Relaxed structures: YbFeGe

Films of YbFeGe with (010) faces were cut to different thicknesses. Each has the bulk's composition, and bare surfaces. The in-plane lattice was held at the bulk's, and all atoms relaxed.

YbFeGe (C2/m), spin-polarized, relaxed in PBEsol:
{"group": "C2/m", "cell": {"a": 9.885, "b": 4.095, "c": 6.836, "beta": 131.96}, "sites": [["Fe", "4i", 0.1408, 0.5, 0.0732], ["Ge", "4i", 0.1858, 0.5, 0.7594], ["Yb", "4i", 0.0624, 0, 0.3192]]}

YbFeGe (C2/m), spin-polarized, relaxed in r2SCAN (doubtful):
{"group": "C2/m", "cell": {"a": 10.085, "b": 4.181, "c": 7.05, "beta": 131.31}, "sites": [["Fe", "4i", 0.1545, 0.5, 0.0804], ["Ge", "4i", 0.1717, 0.5, 0.7372], ["Yb", "4i", 0.0615, 0, 0.3132]]}

The (010) surface of YbFeGe (C2/m), 4.1 Å film, spin-polarized, relaxed in PBEsol:
12
Lattice="7.3534 -0.0003 0 -0.2112 6.8332 0 0 0 15.0476" pbc="T T F"
Yb 4.231 1.651 6.379
Ge 1.029 2.793 6.371
Ge 6.114 4.04 6.371
Yb 2.911 5.182 6.379
Fe 0.978 0.507 6.921
Fe 6.164 6.326 6.921
Fe 2.593 2.91 8.126
Fe 4.549 3.923 8.126
Ge 2.542 0.624 8.677
Yb 6.693 1.765 8.668
Yb 0.449 5.068 8.668
Ge 4.6 6.209 8.677

The (010) surface of YbFeGe (C2/m), 6.1 Å film, spin-polarized, relaxed in PBEsol:
18
Lattice="7.3534 -0.0003 0 -0.2112 6.8332 0 0 0 17.0952" pbc="T T F"
Yb 4.075 1.712 6.478
Ge 1.157 2.863 6.483
Ge 5.985 3.97 6.483
Yb 3.067 5.121 6.478
Fe 0.979 0.499 6.62
Fe 6.163 6.334 6.62
Ge 2.348 0.52 8.548
Yb 6.776 1.778 8.548
Fe 2.546 2.978 8.548
Fe 4.596 3.855 8.548
Yb 0.367 5.055 8.548
Ge 4.794 6.313 8.548
Fe 0.979 0.499 10.475
Fe 6.163 6.334 10.475
Yb 4.075 1.712 10.617
Ge 1.157 2.863 10.613
Ge 5.985 3.97 10.613
Yb 3.067 5.121 10.617

The (010) surface of YbFeGe (C2/m), 8.2 Å film, spin-polarized, relaxed in PBEsol:
24
Lattice="7.3534 -0.0003 0 -0.2112 6.8332 0 0 0 19.1428" pbc="T T F"
Yb 4.096 1.702 6.482
Ge 1.123 2.86 6.464
Ge 6.019 3.973 6.464
Yb 3.047 5.131 6.482
Fe 0.973 0.492 6.608
Fe 6.169 6.341 6.608
Fe 2.533 2.969 8.485
Fe 4.61 3.864 8.485
Ge 2.302 0.519 8.56
Yb 6.82 1.751 8.598
Yb 0.323 5.082 8.598
Ge 4.84 6.314 8.56
Yb 4.105 1.665 10.545
Yb 3.037 5.168 10.545
Ge 1.269 2.897 10.583
Ge 5.873 3.936 10.583
Fe 1.039 0.447 10.658
Fe 6.104 6.386 10.658
Fe 2.598 2.925 12.535
Fe 4.544 3.908 12.535
Ge 2.448 0.557 12.679
Yb 6.829 1.714 12.66
Yb 0.313 5.119 12.66
Ge 4.694 6.276 12.679

The (010) surface of YbFeGe (C2/m), 8.2 Å film, spin-polarized, relaxed in r2SCAN (doubtful):
24
Lattice="7.5909 -0.0808 0 -0.2928 7.044 0 0 0 19.1428" pbc="T T F"
Yb 4.14 1.722 6.445
Ge 1.124 3.109 6.398
Ge 6.174 3.854 6.398
Yb 3.158 5.241 6.445
Fe 1.129 0.675 6.532
Fe 6.17 6.288 6.532
Ge 2.488 0.433 8.534
Yb 7.024 1.712 8.549
Fe 2.477 2.978 8.514
Fe 4.821 3.985 8.514
Yb 0.274 5.252 8.549
Ge 4.81 6.53 8.534
Fe 1.172 0.504 10.628
Yb 4.216 1.689 10.593
Ge 1.161 3.048 10.609
Ge 6.137 3.915 10.609
Yb 3.082 5.274 10.593
Fe 6.127 6.459 10.628
Fe 2.52 2.806 12.611
Fe 4.778 4.157 12.611
Ge 2.525 0.372 12.744
Yb 7.1 1.679 12.698
Yb 0.198 5.284 12.698
Ge 4.773 6.591 12.744
